Relaxed structures: NbN

One point defect at a time was put into NbN: N vacancy; B interstitial; O interstitial. The perfect cell has 36 atoms. Its lattice was held, and the atoms relaxed.

A neutral N vacancy in NbN (P-6m2), 36-atom cell, relaxed in PBE (Quantum ESPRESSO):
{"group": "R3m", "cell": {"a": 8.881, "c": 17.289}, "sites": [["N", "3a", 0, 0, 0.2782], ["N", "3a", 0, 0, 0.4445], ["N", "3a", 0, 0, 0.611], ["N", "3a", 0, 0, 0.7775], ["N", "3a", 0, 0, 0.9441], ["N", "18c", 0.0004, 0.3337, 0.2778], ["N", "18c", 0.0014, 0.3345, 0.7778], ["Nb", "9b", 0.1104, 0.5552, 0.8621], ["Nb", "9b", 0.1104, 0.5552, 0.3611], ["Nb", "9b", 0.1105, 0.5553, 0.5276], ["Nb", "9b", 0.1107, 0.5553, 0.6937], ["Nb", "9b", 0.1107, 0.5554, 0.028], ["Nb", "9b", 0.1109, 0.5554, 0.1942]]}

A neutral B interstitial in NbN (P-6m2), 36-atom cell, relaxed in PBE (Quantum ESPRESSO):
{"group": "R3m", "cell": {"a": 8.881, "c": 17.289}, "sites": [["B", "3a", 0, 0, 0.3321], ["N", "9b", 0.1057, 0.2114, 0.3323], ["N", "9b", 0.1098, 0.2196, 0.8316], ["N", "9b", 0.1106, 0.2212, 0.1651], ["N", "9b", 0.1106, 0.5553, 0.6654], ["N", "9b", 0.1107, 0.2214, 0.6656], ["N", "9b", 0.1111, 0.5555, 0.1667], ["Nb", "9b", 0.2184, 0.4368, 0.9126], ["Nb", "9b", 0.2185, 0.437, 0.0852], ["Nb", "9b", 0.2219, 0.1109, 0.5825], ["Nb", "9b", 0.222, 0.111, 0.7492], ["Nb", "9b", 0.222, 0.4441, 0.5822], ["Nb", "9b", 0.2221, 0.4442, 0.7482]]}

A neutral O interstitial in NbN (P-6m2), 36-atom cell, relaxed in PBE (Quantum ESPRESSO):
{"group": "R3m", "cell": {"a": 8.881, "c": 17.289}, "sites": [["N", "9b", 0.0973, 0.5486, 0.0049], ["N", "9b", 0.0974, 0.5487, 0.83], ["N", "9b", 0.1096, 0.2192, 0.0019], ["N", "9b", 0.1098, 0.2196, 0.8343], ["N", "9b", 0.1105, 0.221, 0.668], ["N", "9b", 0.1106, 0.2211, 0.5011], ["Nb", "9b", 0.2124, 0.4249, 0.9177], ["Nb", "9b", 0.2207, 0.1104, 0.7515], ["Nb", "9b", 0.2208, 0.1104, 0.4168], ["Nb", "9b", 0.2213, 0.1106, 0.5843], ["Nb", "9b", 0.222, 0.4439, 0.5848], ["Nb", "9b", 0.222, 0.111, 0.0851], ["O", "3a", 0, 0, 0.2505]]}
